Relaxed structures: GeSe2

In GeSe2, every Ge atom was replaced by Si, Zr, Sn or Hf. Each began in the structure of GeSe2, and the atoms and the lattice relaxed within its symmetry.

ZrSe2 (I-42d), relaxed in PBE (GPAW):
{"group": "I-42d", "cell": {"a": 6.226, "c": 11.033}, "sites": [["Se", "8d", 0.2353, 0.75, 0.125], ["Zr", "4a", 0, 0, 0]]}
